NbW3S4Se4 (R3m)

NbW3S4Se4 was modelled from WSSe (R3m; itself made from WS2 by substitution) by replacing 25% of the W by Nb in an ordered pattern.

PBE+D3(BJ): plane-wave DFT (VASP), gave the structure

Computing times, on virtual CPUs of a shared server
Method | k-points | One run
PBE+D3(BJ) (VASP) | 6×6×6 | 2.7 min on 4 CPUs
One run is the wall time to compute the 12-atom cell from scratch, at fixed geometry with those k-points, plus any analysis of its bands, orbitals and charges, which differs between methods.

The density of states is a broadened average over interpolated bands, and can be 20% or more from the value at the Fermi level itself. The orbitals' densities at the program's own Fermi level add up to more than the PBE+D3(BJ) density of states. Two such values in three are over 10% too low, and some by half. The formation energy's elemental references include the S8 molecule.

data_NbW3S4Se4
_symmetry_space_group_name_H-M 'R3m'
_symmetry_Int_Tables_number 160
_cell_length_a 6.532
_cell_length_b 6.532
_cell_length_c 18.099
_cell_angle_alpha 90
_cell_angle_beta 90
_cell_angle_gamma 120
loop_
_atom_site_label
_atom_site_fract_x
_atom_site_fract_y
_atom_site_fract_z
S1 0 0 0.2521
S2 0.5025 0.0051 0.2536
Se1 0.5017 0.0033 0.0747
Se2 0 0 0.0762
Nb1 0 0 0.5033
W1 0.3354 0.1677 0.1696

Property | PBE+D3(BJ)
Formation energy (eV/atom) | −0.814
Volume per atom (Å³) | 18.58
Density of states within 0.4 eV of E_F (states/eV per atom) | 0.27

It has no band gap in PBE+D3(BJ).